Relaxed structures from a DFT study of Te on Ge's site in Ge (Fd-3m)

They can include metastable forms and reference structures, such as a clean host or a free molecule. Learned potentials proposed many of the starting structures, and made any amorphous part.

A periodic cell (Ge127Te), relaxed in r2SCAN:
128
Lattice="11.353 -11.353 0 11.353 0 11.353 0 -11.353 11.353" pbc="T T T"
Ge 7.794 -6.378 2.146
Ge 4.975 -3.561 2.143
Ge 10.569 -9.135 2.218
Ge 2.219 -0.787 2.221
Ge 6.372 -7.81 3.549
Ge 3.542 -4.98 3.549
Ge 12.047 -13.509 3.574
Ge 9.198 -10.657 3.574
Ge 10.645 -12.062 4.982
Ge 7.791 -9.216 4.98
Ge 13.484 -9.222 4.987
Ge 4.971 -6.383 4.977
Ge 10.633 -6.406 4.951
Ge 2.138 -3.562 4.981
Ge 7.815 -3.539 4.983
Ge 4.951 -0.72 4.951
Ge 12.049 -16.329 6.382
Ge 9.216 -13.489 6.386
Ge 14.901 -13.485 6.392
Ge 6.375 -10.656 6.381
Ge 12.063 -10.643 6.398
Ge 3.541 -7.811 6.376
Ge 9.219 -7.806 6.392
Ge 6.391 -4.962 6.393
Ge 10.646 -14.899 7.805
Ge 7.807 -12.06 7.805
Ge 13.488 -12.062 7.812
Ge 4.974 -9.214 7.795
Ge 10.645 -9.22 7.811
Ge 16.32 -9.231 7.795
Ge 2.141 -6.378 7.795
Ge 7.812 -6.379 7.815
Ge 13.476 -6.386 7.796
Ge 10.678 -3.576 7.784
Ge 4.975 -3.542 7.814
Ge 7.782 -0.677 7.787
Ge 12.043 -19.129 9.197
Ge 9.214 -16.314 9.214
Ge 14.898 -16.314 9.221
Ge 6.389 -13.491 9.214
Ge 12.063 -13.48 9.224
Ge 17.76 -13.482 9.226
Ge 3.574 -10.662 9.2
Ge 9.226 -10.642 9.224
Ge 14.905 -10.639 9.227
Ge 6.391 -7.809 9.22
Ge 12.066 -7.801 9.226
Ge 9.223 -4.945 9.226
Ge 9.923 -1.431 9.908
Ge 10.64 -17.721 10.644
Ge 7.806 -14.899 10.648
Ge 13.489 -14.893 10.644
Ge 4.985 -12.066 10.645
Ge 10.646 -12.061 10.644
Ge 16.323 -12.072 10.632
Ge 7.815 -9.218 10.644
Ge 13.481 -9.226 10.643
Ge 19.142 -9.213 10.641
Ge 2.213 -9.139 10.563
Ge 4.943 -6.412 10.629
Ge 10.636 -6.383 10.632
Ge 16.314 -6.393 10.636
Ge 13.49 -3.563 10.639
Ge 7.773 -3.58 10.677
Te 11.932 -22.131 11.93
Ge 9.196 -19.131 12.047
Ge 3.572 -13.509 12.047
Ge 14.908 -19.149 12.091
Ge 17.697 -16.361 12.051
Ge 6.382 -16.325 12.054
Ge 12.062 -16.305 12.059
Ge 9.226 -13.479 12.064
Ge 14.906 -13.476 12.064
Ge 20.547 -13.509 12.103
Ge 6.401 -10.644 12.059
Ge 12.062 -10.643 12.064
Ge 17.733 -10.647 12.057
Ge 9.229 -7.798 12.065
Ge 14.898 -7.807 12.062
Ge 12.059 -4.973 12.058
Ge 13.484 -17.717 13.482
Ge 10.643 -14.897 13.488
Ge 16.321 -14.91 13.472
Ge 7.81 -12.063 13.488
Ge 13.477 -12.069 13.481
Ge 19.148 -12.063 13.486
Ge 4.989 -9.223 13.481
Ge 10.638 -9.23 13.48
Ge 16.315 -9.233 13.478
Ge 7.796 -6.385 13.472
Ge 13.474 -6.392 13.478
Ge 10.641 -3.558 13.485
Ge 14.916 -21.966 14.913
Ge 12.093 -19.143 14.911
Ge 17.749 -19.148 14.901
Ge 9.22 -16.313 14.905
Ge 14.91 -16.307 14.901
Ge 20.576 -16.328 14.894
Ge 6.392 -13.486 14.903
Ge 12.063 -13.482 14.907
Ge 17.731 -13.483 14.893
Ge 9.223 -10.642 14.908
Ge 14.893 -10.648 14.897
Ge 12.057 -7.812 14.897
Ge 16.32 -17.739 16.317
Ge 13.479 -14.913 16.317
Ge 19.159 -14.9 16.305
Ge 10.634 -12.073 16.323
Ge 16.313 -12.073 16.308
Ge 7.793 -9.227 16.317
Ge 13.473 -9.233 16.318
Ge 10.635 -6.394 16.31
Ge 17.708 -22.003 17.706
Ge 14.907 -19.15 17.749
Ge 20.57 -19.154 17.727
Ge 12.055 -16.353 17.703
Ge 17.741 -16.315 17.728
Ge 14.903 -13.487 17.727
Ge 12.055 -10.649 17.735
Ge 9.228 -13.478 17.768
Ge 13.496 -12.064 19.14
Ge 10.64 -9.21 19.14
Ge 19.153 -17.74 19.15
Ge 16.318 -14.905 19.15
Ge 20.553 -21.936 20.55
Ge 12.121 -13.507 20.545
Ge 17.732 -19.155 20.57
Ge 14.903 -16.326 20.571

A periodic cell (Ge127Te, charge +1, atomic moments summing to 0.5 μB), relaxed in r2SCAN:
128
Lattice="11.353 -11.353 0 11.353 0 11.353 0 -11.353 11.353" pbc="T T T"
Ge 7.787 -6.368 2.141
Ge 4.983 -3.565 2.141
Ge 10.481 -9.057 2.298
Ge 2.285 -0.864 2.274
Ge 6.378 -7.804 3.547
Ge 3.547 -4.972 3.548
Ge 12.036 -13.517 3.583
Ge 9.185 -10.665 3.59
Ge 10.646 -12.061 4.988
Ge 7.788 -9.214 4.984
Ge 13.483 -9.224 4.99
Ge 4.967 -6.387 4.973
Ge 10.632 -6.368 4.986
Ge 2.139 -3.563 4.982
Ge 7.803 -3.551 4.975
Ge 4.983 -0.723 4.983
Ge 12.055 -16.317 6.387
Ge 9.219 -13.485 6.39
Ge 14.899 -13.481 6.391
Ge 6.385 -10.648 6.389
Ge 12.064 -10.642 6.398
Ge 3.544 -7.805 6.384
Ge 9.224 -7.805 6.391
Ge 6.384 -4.969 6.39
Ge 10.644 -14.9 7.81
Ge 7.808 -12.063 7.809
Ge 13.484 -12.065 7.813
Ge 4.979 -9.217 7.795
Ge 10.644 -9.224 7.813
Ge 16.318 -9.224 7.81
Ge 2.135 -6.374 7.796
Ge 7.805 -6.388 7.81
Ge 13.482 -6.389 7.81
Ge 4.967 -3.55 7.808
Ge 10.633 -3.561 7.795
Ge 7.789 -0.719 7.793
Ge 12.034 -19.125 9.191
Ge 9.217 -16.315 9.219
Ge 14.898 -16.316 9.228
Ge 6.394 -13.49 9.219
Ge 12.059 -13.478 9.226
Ge 17.731 -13.479 9.226
Ge 3.587 -10.677 9.184
Ge 9.227 -10.646 9.226
Ge 14.897 -10.639 9.225
Ge 6.388 -7.807 9.229
Ge 12.065 -7.807 9.226
Ge 9.224 -4.971 9.229
Ge 2.279 -9.09 10.495
Ge 10.502 -0.865 10.485
Ge 10.645 -17.72 10.647
Ge 7.81 -14.9 10.649
Ge 13.482 -14.895 10.645
Ge 4.992 -12.064 10.644
Ge 10.645 -12.063 10.649
Ge 16.313 -12.063 10.644
Ge 7.812 -9.226 10.645
Ge 13.48 -9.227 10.649
Ge 19.139 -9.225 10.646
Ge 4.978 -6.375 10.64
Ge 10.644 -6.394 10.644
Ge 16.319 -6.391 10.646
Ge 7.792 -3.56 10.638
Ge 13.484 -3.574 10.643
Ge 9.181 -19.115 12.036
Ge 3.59 -13.524 12.028
Te 12.052 -21.995 12.075
Ge 14.933 -19.127 12.09
Ge 6.383 -16.318 12.052
Ge 12.06 -16.305 12.064
Ge 17.738 -16.319 12.071
Ge 9.225 -13.479 12.062
Ge 14.896 -13.477 12.065
Ge 20.545 -13.516 12.087
Ge 6.4 -10.646 12.064
Ge 12.06 -10.643 12.065
Ge 17.726 -10.642 12.062
Ge 9.227 -7.808 12.065
Ge 14.898 -7.806 12.06
Ge 12.066 -4.982 12.062
Ge 13.478 -17.722 13.482
Ge 10.64 -14.896 13.488
Ge 16.317 -14.898 13.482
Ge 7.812 -12.068 13.489
Ge 13.479 -12.062 13.486
Ge 19.145 -12.059 13.48
Ge 4.988 -9.229 13.482
Ge 10.646 -9.227 13.486
Ge 16.314 -9.223 13.486
Ge 7.809 -6.391 13.482
Ge 13.486 -6.394 13.488
Ge 10.649 -3.57 13.48
Ge 14.938 -21.97 14.939
Ge 17.744 -19.155 14.905
Ge 12.087 -19.115 14.946
Ge 9.22 -16.313 14.902
Ge 14.903 -16.314 14.905
Ge 20.574 -16.325 14.904
Ge 6.391 -13.483 14.901
Ge 12.063 -13.48 14.902
Ge 17.736 -13.484 14.903
Ge 9.224 -10.641 14.9
Ge 14.899 -10.645 14.9
Ge 12.06 -7.806 14.901
Ge 16.323 -17.738 16.319
Ge 13.479 -14.902 16.322
Ge 19.161 -14.9 16.318
Ge 10.64 -12.066 16.317
Ge 16.322 -12.061 16.319
Ge 7.806 -9.229 16.321
Ge 13.485 -9.224 16.318
Ge 10.648 -6.388 16.321
Ge 17.735 -21.988 17.74
Ge 20.571 -19.153 17.731
Ge 14.908 -19.149 17.744
Ge 12.066 -16.318 17.744
Ge 17.741 -16.318 17.734
Ge 9.223 -13.479 17.736
Ge 14.909 -13.489 17.729
Ge 12.062 -10.645 17.725
Ge 13.484 -12.066 19.135
Ge 10.645 -9.227 19.139
Ge 19.16 -17.738 19.156
Ge 16.324 -14.903 19.157
Ge 20.539 -21.968 20.539
Ge 12.095 -13.523 20.536
Ge 17.736 -19.15 20.57
Ge 14.91 -16.327 20.57

A periodic cell (Ge127Te), relaxed in r2SCAN:
128
Lattice="11.353 -11.353 0 11.353 0 11.353 0 -11.353 11.353" pbc="T T T"
Te 11.622 -11.089 1.17
Ge 7.777 -6.37 2.142
Ge 4.984 -3.577 2.142
Ge 10.47 -8.989 2.29
Ge 2.364 -0.889 2.292
Ge 12.077 -13.539 3.595
Ge 9.169 -10.627 3.591
Ge 6.368 -7.809 3.562
Ge 3.543 -4.984 3.563
Ge 10.652 -12.053 4.946
Ge 7.754 -9.226 5.002
Ge 13.476 -9.23 4.98
Ge 4.952 -6.4 4.98
Ge 10.629 -6.374 4.997
Ge 2.124 -3.603 5.006
Ge 7.8 -3.553 4.976
Ge 4.977 -0.726 4.997
Ge 12.054 -16.357 6.422
Ge 9.232 -13.474 6.373
Ge 14.891 -13.502 6.397
Ge 6.353 -10.651 6.419
Ge 12.056 -10.65 6.396
Ge 3.534 -7.82 6.412
Ge 9.205 -7.815 6.396
Ge 6.376 -4.976 6.394
Ge 10.64 -14.899 7.796
Ge 7.808 -12.067 7.795
Ge 13.478 -12.071 7.805
Ge 4.93 -9.251 7.837
Ge 10.635 -9.228 7.805
Ge 16.317 -9.225 7.804
Ge 2.103 -6.425 7.839
Ge 7.786 -6.404 7.811
Ge 13.482 -6.389 7.805
Ge 4.95 -3.567 7.813
Ge 10.628 -3.573 7.799
Ge 7.781 -0.726 7.801
Ge 9.218 -16.311 9.22
Ge 14.885 -16.346 9.238
Ge 6.395 -13.488 9.22
Ge 12.056 -13.486 9.228
Ge 17.719 -13.5 9.229
Ge 9.219 -10.65 9.228
Ge 14.895 -10.645 9.223
Ge 6.359 -7.82 9.237
Ge 12.061 -7.811 9.224
Ge 9.206 -4.987 9.227
Ge 12.069 -19.207 9.282
Ge 3.501 -10.637 9.279
Ge 10.475 -0.882 10.435
Ge 10.651 -17.721 10.62
Ge 7.794 -14.912 10.647
Ge 13.474 -14.908 10.641
Ge 4.985 -12.055 10.619
Ge 10.635 -12.071 10.645
Ge 16.309 -12.069 10.638
Ge 7.797 -9.231 10.641
Ge 13.475 -9.232 10.641
Ge 19.145 -9.225 10.649
Ge 10.637 -6.397 10.638
Ge 16.318 -6.389 10.646
Ge 7.748 -3.606 10.632
Ge 13.481 -3.561 10.648
Ge 4.921 -6.433 10.665
Ge 1.982 -9.374 10.771
Ge 9.176 -19.077 12.032
Ge 3.631 -13.532 12.031
Ge 20.509 -13.55 12.039
Ge 14.837 -19.222 12.053
Ge 17.697 -16.363 12.072
Ge 6.377 -16.331 12.078
Ge 12.055 -16.319 12.07
Ge 9.214 -13.492 12.069
Ge 14.892 -13.488 12.065
Ge 6.386 -10.651 12.071
Ge 12.055 -10.651 12.069
Ge 17.722 -10.646 12.064
Ge 9.217 -7.814 12.065
Ge 14.895 -7.811 12.062
Ge 12.06 -4.984 12.064
Ge 13.496 -17.731 13.469
Ge 10.636 -14.904 13.486
Ge 16.316 -14.902 13.48
Ge 7.802 -12.07 13.486
Ge 13.473 -12.072 13.484
Ge 19.158 -12.057 13.463
Ge 4.974 -9.21 13.469
Ge 10.634 -9.233 13.484
Ge 16.309 -9.225 13.484
Ge 7.803 -6.392 13.482
Ge 13.481 -6.396 13.484
Ge 10.648 -3.548 13.464
Ge 17.741 -19.163 14.91
Ge 9.218 -16.322 14.912
Ge 14.898 -16.316 14.908
Ge 20.579 -16.316 14.894
Ge 6.384 -13.487 14.911
Ge 12.054 -13.49 14.913
Ge 17.744 -13.479 14.894
Ge 9.217 -10.652 14.913
Ge 14.893 -10.65 14.905
Ge 12.056 -7.813 14.905
Ge 14.968 -21.968 14.95
Ge 12.092 -19.089 14.951
Ge 16.321 -17.737 16.317
Ge 13.473 -14.908 16.328
Ge 19.162 -14.898 16.311
Ge 10.639 -12.068 16.327
Ge 16.322 -12.068 16.314
Ge 7.798 -9.235 16.329
Ge 13.476 -9.229 16.322
Ge 10.638 -6.386 16.314
Ge 14.903 -19.156 17.741
Ge 20.572 -19.156 17.737
Ge 17.742 -16.318 17.738
Ge 9.22 -13.487 17.75
Ge 14.904 -13.487 17.736
Ge 12.058 -10.649 17.746
Ge 17.731 -22.008 17.754
Ge 12.053 -16.328 17.754
Ge 13.501 -12.055 19.147
Ge 10.652 -9.206 19.149
Ge 19.156 -17.739 19.156
Ge 16.32 -14.903 19.155
Ge 20.536 -21.966 20.518
Ge 12.094 -13.526 20.516
Ge 17.734 -19.157 20.579
Ge 14.903 -16.326 20.579

A periodic cell (Ge53Te), relaxed in r2SCAN:
54
Lattice="8.5147 -8.5147 0 8.5147 0 8.5147 0 -8.5147 8.5147" pbc="T T T"
Te 8.962 -8.114 1.006
Ge 4.984 -3.555 2.109
Ge 7.682 -6.104 2.183
Ge 2.442 -0.873 2.185
Ge 9.301 -10.656 3.512
Ge 6.4 -7.747 3.505
Ge 3.562 -4.971 3.541
Ge 7.867 -9.181 4.861
Ge 10.667 -6.38 4.923
Ge 7.808 -3.556 4.949
Ge 4.957 -6.399 4.952
Ge 2.133 -3.583 4.961
Ge 4.98 -0.721 4.955
Ge 6.446 -10.595 6.301
Ge 9.219 -13.515 6.403
Ge 12.066 -10.66 6.367
Ge 3.534 -7.822 6.392
Ge 9.254 -7.799 6.354
Ge 6.388 -4.984 6.364
Ge 7.701 -0.85 7.557
Ge 7.828 -12.018 7.734
Ge 5.025 -9.215 7.736
Ge 10.666 -9.219 7.77
Ge 7.832 -6.383 7.765
Ge 13.514 -6.365 7.764
Ge 4.939 -3.598 7.767
Ge 10.693 -3.545 7.753
Ge 2.055 -6.479 7.851
Ge 12.033 -13.532 9.218
Ge 6.369 -13.375 9.165
Ge 3.679 -10.691 9.158
Ge 14.885 -10.681 9.159
Ge 9.245 -10.635 9.196
Ge 6.419 -7.805 9.193
Ge 12.089 -7.785 9.18
Ge 9.268 -4.961 9.175
Ge 10.67 -12.044 10.61
Ge 7.821 -9.229 10.614
Ge 13.529 -9.194 10.572
Ge 5.01 -6.379 10.605
Ge 10.674 -6.376 10.604
Ge 7.86 -3.523 10.571
Ge 14.946 -13.448 12.008
Ge 6.401 -10.645 12.044
Ge 12.113 -10.617 12.005
Ge 9.248 -7.797 12.022
Ge 12.146 -16.306 12.067
Ge 9.255 -13.418 12.07
Ge 13.526 -12.035 13.422
Ge 10.681 -9.215 13.414
Ge 7.831 -6.369 13.42
Ge 14.901 -16.298 14.82
Ge 12.111 -13.467 14.844
Ge 9.277 -10.676 14.801

A periodic cell (Ge127Te), relaxed in r2SCAN:
128
Lattice="11.353 -11.353 0 11.353 0 11.353 0 -11.353 11.353" pbc="T T T"
Te 11.77 -10.942 1.019
Ge 7.769 -6.361 2.136
Ge 4.995 -3.584 2.135
Ge 10.478 -8.953 2.256
Ge 2.399 -0.883 2.256
Ge 12.099 -13.515 3.562
Ge 9.198 -10.607 3.559
Ge 6.373 -7.808 3.557
Ge 3.548 -4.98 3.556
Ge 10.671 -12.037 4.917
Ge 7.774 -9.222 4.983
Ge 13.481 -9.227 4.964
Ge 4.955 -6.399 4.975
Ge 10.632 -6.368 4.995
Ge 2.133 -3.583 4.986
Ge 7.803 -3.552 4.971
Ge 4.986 -0.723 4.995
Ge 9.248 -13.461 6.349
Ge 12.062 -16.344 6.41
Ge 14.897 -13.498 6.392
Ge 6.367 -10.646 6.408
Ge 12.065 -10.644 6.386
Ge 3.536 -7.818 6.409
Ge 9.211 -7.811 6.391
Ge 6.378 -4.975 6.389
Ge 10.642 -14.889 7.783
Ge 7.819 -12.067 7.783
Ge 13.482 -12.067 7.799
Ge 4.935 -9.246 7.832
Ge 10.64 -9.227 7.798
Ge 16.318 -9.221 7.794
Ge 2.108 -6.421 7.835
Ge 7.789 -6.4 7.806
Ge 13.485 -6.391 7.795
Ge 4.953 -3.566 7.809
Ge 10.634 -3.574 7.789
Ge 7.781 -0.721 7.791
Ge 9.217 -16.301 9.206
Ge 14.888 -16.343 9.237
Ge 6.405 -13.491 9.206
Ge 12.058 -13.482 9.221
Ge 17.725 -13.496 9.223
Ge 9.223 -10.649 9.221
Ge 14.898 -10.641 9.218
Ge 6.365 -7.817 9.234
Ge 12.064 -7.81 9.218
Ge 9.212 -4.983 9.221
Ge 12.031 -19.193 9.264
Ge 3.514 -10.675 9.261
Ge 10.492 -0.87 10.413
Ge 10.637 -17.705 10.62
Ge 7.797 -14.91 10.64
Ge 13.479 -14.9 10.636
Ge 5.001 -12.068 10.617
Ge 10.636 -12.07 10.639
Ge 16.315 -12.064 10.631
Ge 7.805 -9.226 10.635
Ge 13.476 -9.231 10.636
Ge 19.15 -9.218 10.639
Ge 10.644 -6.391 10.632
Ge 16.322 -6.389 10.637
Ge 7.768 -3.588 10.625
Ge 13.492 -3.561 10.635
Ge 2.044 -9.311 10.713
Ge 4.929 -6.426 10.661
Ge 9.16 -19.057 12.029
Ge 3.651 -13.548 12.026
Ge 20.536 -13.525 12.032
Ge 14.855 -19.204 12.089
Ge 6.376 -16.332 12.07
Ge 12.059 -16.312 12.062
Ge 17.711 -16.35 12.067
Ge 9.216 -13.49 12.064
Ge 14.899 -13.482 12.059
Ge 12.056 -10.651 12.063
Ge 6.395 -10.648 12.062
Ge 17.73 -10.641 12.055
Ge 9.226 -7.808 12.059
Ge 14.898 -7.81 12.053
Ge 12.068 -4.976 12.055
Ge 13.486 -17.719 13.478
Ge 10.635 -14.905 13.482
Ge 16.323 -14.894 13.476
Ge 7.802 -12.072 13.482
Ge 13.476 -12.07 13.479
Ge 19.174 -12.045 13.454
Ge 4.987 -9.221 13.477
Ge 10.638 -9.23 13.479
Ge 16.315 -9.223 13.476
Ge 7.813 -6.385 13.476
Ge 13.487 -6.391 13.475
Ge 10.661 -3.535 13.455
Ge 14.974 -21.981 14.948
Ge 17.75 -19.157 14.904
Ge 9.219 -16.326 14.907
Ge 14.904 -16.309 14.904
Ge 20.589 -16.304 14.886
Ge 6.383 -13.489 14.908
Ge 12.055 -13.489 14.906
Ge 17.757 -13.471 14.885
Ge 9.218 -10.65 14.905
Ge 14.899 -10.648 14.897
Ge 12.061 -7.808 14.896
Ge 12.082 -19.084 14.951
Ge 16.327 -17.734 16.308
Ge 13.474 -14.907 16.322
Ge 19.169 -14.891 16.304
Ge 10.638 -12.068 16.32
Ge 16.331 -12.062 16.306
Ge 7.8 -9.233 16.322
Ge 13.484 -9.224 16.312
Ge 10.646 -6.378 16.305
Ge 14.906 -19.153 17.73
Ge 20.575 -19.15 17.724
Ge 17.748 -16.314 17.729
Ge 9.221 -13.485 17.748
Ge 14.911 -13.487 17.723
Ge 12.062 -10.645 17.731
Ge 17.732 -22.005 17.751
Ge 12.055 -16.329 17.75
Ge 19.159 -17.738 19.147
Ge 16.323 -14.903 19.146
Ge 13.492 -12.067 19.13
Ge 10.641 -9.216 19.132
Ge 20.531 -21.972 20.51
Ge 12.092 -13.534 20.506
Ge 17.735 -19.156 20.569
Ge 14.908 -16.33 20.567

A periodic cell (Ge53Te), relaxed in r2SCAN:
54
Lattice="8.5147 -8.5147 0 8.5147 0 8.5147 0 -8.5147 8.5147" pbc="T T T"
Ge 5.021 -3.582 2.091
Ge 2.265 -0.81 2.152
Ge 7.271 -5.812 2.632
Ge 3.601 -4.972 3.538
Ge 9.26 -10.668 3.554
Ge 6.37 -7.833 3.599
Ge 7.848 -9.234 4.945
Ge 2.177 -3.558 4.944
Ge 4.986 -0.754 4.936
Ge 4.962 -6.388 4.991
Ge 10.686 -6.407 4.958
Ge 7.839 -3.535 4.985
Ge 9.221 -13.456 6.362
Ge 6.405 -10.619 6.374
Ge 12.072 -10.642 6.391
Ge 3.557 -7.82 6.409
Ge 9.246 -7.805 6.383
Ge 6.406 -4.965 6.385
Ge 7.735 -0.781 7.7
Ge 7.824 -12.032 7.776
Ge 4.984 -9.228 7.804
Ge 10.657 -9.222 7.804
Ge 7.825 -6.383 7.791
Ge 13.484 -6.401 7.769
Ge 2.178 -6.32 7.754
Ge 4.975 -3.558 7.79
Ge 10.674 -3.544 7.803
Ge 6.387 -13.464 9.132
Ge 3.603 -10.673 9.231
Ge 14.89 -10.657 9.241
Ge 9.234 -10.634 9.23
Ge 6.408 -7.803 9.216
Ge 12.076 -7.798 9.224
Ge 9.249 -4.968 9.214
Ge 12.076 -13.461 9.264
Te 9.055 -16.212 9.397
Ge 7.813 -9.221 10.64
Ge 13.495 -9.21 10.64
Ge 4.992 -6.39 10.638
Ge 10.669 -6.371 10.636
Ge 7.832 -3.549 10.628
Ge 10.648 -12.04 10.657
Ge 6.421 -10.684 12.049
Ge 12.112 -16.334 12.073
Ge 14.915 -13.468 12.059
Ge 9.285 -13.449 12.12
Ge 12.081 -10.627 12.078
Ge 9.245 -7.799 12.05
Ge 13.499 -12.055 13.478
Ge 10.655 -9.212 13.472
Ge 7.819 -6.382 13.456
Ge 14.887 -16.319 14.849
Ge 12.077 -13.48 14.896
Ge 9.261 -10.646 14.908

A periodic cell (Ge53Te, charge +2), relaxed in r2SCAN:
54
Lattice="8.5147 -8.5147 0 8.5147 0 8.5147 0 -8.5147 8.5147" pbc="T T T"
Ge 4.969 -3.548 2.14
Ge 7.669 -6.258 2.275
Ge 2.257 -0.838 2.271
Ge 3.542 -4.97 3.543
Ge 9.168 -10.665 3.583
Ge 6.36 -7.862 3.585
Ge 4.981 -6.364 4.946
Ge 7.787 -3.56 4.947
Ge 2.147 -3.531 4.947
Ge 4.953 -0.726 4.948
Ge 7.797 -9.232 5.005
Ge 10.649 -6.378 5.003
Ge 9.198 -13.443 6.353
Ge 6.371 -10.656 6.412
Ge 12.051 -10.629 6.397
Ge 3.586 -7.831 6.352
Ge 9.224 -7.804 6.401
Ge 6.398 -4.975 6.396
Ge 2.293 -6.223 7.66
Ge 7.643 -0.868 7.666
Ge 7.812 -12.052 7.812
Ge 4.977 -9.217 7.813
Ge 10.638 -9.218 7.803
Ge 7.81 -6.388 7.802
Ge 13.468 -6.392 7.812
Ge 10.634 -3.556 7.813
Ge 4.968 -3.544 7.776
Te 9.228 -16.311 9.192
Ge 6.357 -13.452 9.206
Ge 3.578 -10.672 9.208
Ge 9.223 -10.631 9.228
Ge 6.399 -7.804 9.227
Ge 12.05 -7.803 9.229
Ge 9.225 -4.976 9.229
Ge 12.103 -13.441 9.29
Ge 14.862 -10.679 9.294
Ge 10.637 -12.032 10.641
Ge 7.803 -9.225 10.634
Ge 13.445 -9.222 10.645
Ge 4.998 -6.391 10.641
Ge 10.644 -6.383 10.634
Ge 7.806 -3.579 10.643
Ge 9.224 -7.804 12.047
Ge 12.086 -16.265 12.098
Ge 9.276 -13.458 12.098
Ge 14.897 -13.481 12.092
Ge 6.391 -10.636 12.059
Ge 12.06 -10.646 12.093
Ge 13.479 -12.063 13.49
Ge 10.628 -9.211 13.464
Ge 7.817 -6.399 13.463
Ge 14.863 -16.292 14.87
Ge 12.072 -13.468 14.927
Ge 9.248 -10.678 14.869

A periodic cell (Ge53Te, charge +1, net moment 1 μB), relaxed in HSE06:
54
Lattice="8.5147 -8.5147 0 8.5147 0 8.5147 0 -8.5147 8.5147" pbc="T T T"
Ge 4.969 -3.544 2.13
Ge 7.632 -6.194 2.229
Ge 2.318 -0.882 2.228
Ge 3.55 -4.966 3.547
Ge 9.215 -10.665 3.566
Ge 6.365 -7.815 3.564
Ge 7.816 -9.214 4.957
Ge 4.967 -6.377 4.961
Ge 10.634 -6.394 4.962
Ge 2.138 -3.549 4.962
Ge 7.797 -3.545 4.961
Ge 4.968 -0.716 4.961
Ge 9.192 -13.457 6.368
Ge 6.392 -10.637 6.376
Ge 12.06 -10.639 6.391
Ge 3.573 -7.836 6.368
Ge 9.224 -7.805 6.394
Ge 6.39 -4.969 6.39
Ge 2.233 -6.281 7.691
Ge 7.684 -0.832 7.662
Ge 7.803 -12.04 7.8
Ge 4.99 -9.224 7.8
Ge 10.644 -9.223 7.796
Ge 7.807 -6.385 7.796
Ge 13.463 -6.384 7.803
Ge 10.645 -3.566 7.802
Ge 4.965 -3.549 7.79
Ge 6.336 -13.428 9.197
Ge 3.602 -10.691 9.196
Ge 9.224 -10.631 9.224
Ge 6.399 -7.804 9.224
Ge 12.052 -7.803 9.225
Ge 9.227 -4.977 9.224
Te 9.205 -16.34 9.254
Ge 12.08 -13.463 9.27
Ge 14.88 -10.664 9.265
Ge 10.635 -12.041 10.64
Ge 7.803 -9.225 10.635
Ge 13.465 -9.213 10.637
Ge 4.989 -6.393 10.64
Ge 10.649 -6.38 10.636
Ge 7.817 -3.564 10.637
Ge 9.226 -7.803 12.045
Ge 12.091 -16.303 12.084
Ge 9.239 -13.451 12.086
Ge 14.901 -13.476 12.074
Ge 6.389 -10.639 12.061
Ge 12.067 -10.643 12.074
Ge 13.482 -12.062 13.48
Ge 10.638 -9.215 13.455
Ge 7.814 -6.391 13.456
Ge 14.874 -16.288 14.875
Ge 12.06 -13.485 14.893
Ge 9.257 -10.67 14.874

A periodic cell (Ge53Te), relaxed in HSE06:
54
Lattice="8.5147 -8.5147 0 8.5147 0 8.5147 0 -8.5147 8.5147" pbc="T T T"
Ge 7.758 -6.326 2.189
Ge 4.994 -3.52 2.175
Ge 2.191 -0.75 2.191
Ge 9.211 -10.659 3.568
Ge 6.368 -7.821 3.569
Ge 3.553 -4.961 3.563
Ge 7.85 -3.571 4.947
Ge 7.814 -9.216 4.975
Ge 4.986 -6.362 4.98
Ge 10.659 -6.368 4.978
Ge 2.153 -3.528 4.981
Ge 4.946 -0.664 4.952
Ge 9.21 -13.473 6.375
Ge 6.392 -10.637 6.4
Ge 12.088 -10.627 6.408
Ge 3.555 -7.821 6.374
Ge 9.235 -7.792 6.396
Ge 6.402 -4.941 6.406
Ge 7.07 -1.446 6.983
Ge 7.82 -12.048 7.812
Ge 4.982 -9.208 7.812
Ge 10.652 -9.213 7.801
Ge 7.815 -6.376 7.801
Ge 2.172 -6.345 7.768
Ge 13.482 -6.339 7.818
Ge 4.951 -3.564 7.839
Ge 10.691 -3.547 7.819
Te 8.999 -16.54 9.051
Ge 6.381 -13.44 9.241
Ge 3.589 -10.644 9.243
Ge 9.237 -10.627 9.237
Ge 14.924 -10.623 9.245
Ge 6.403 -7.791 9.237
Ge 12.067 -7.782 9.226
Ge 9.247 -4.963 9.226
Ge 12.06 -13.486 9.267
Ge 10.649 -12.05 10.644
Ge 7.802 -9.227 10.647
Ge 13.487 -9.214 10.621
Ge 4.981 -6.378 10.646
Ge 7.817 -3.543 10.623
Ge 10.649 -6.381 10.651
Ge 12.047 -16.271 12.063
Ge 9.269 -13.502 12.059
Ge 14.916 -13.456 12.056
Ge 6.409 -10.619 12.125
Ge 12.085 -10.628 12.055
Ge 9.226 -7.803 12.065
Ge 13.497 -12.045 13.471
Ge 10.646 -9.237 13.46
Ge 7.794 -6.381 13.46
Ge 14.863 -16.243 14.897
Ge 12.09 -13.453 14.916
Ge 9.3 -10.686 14.895
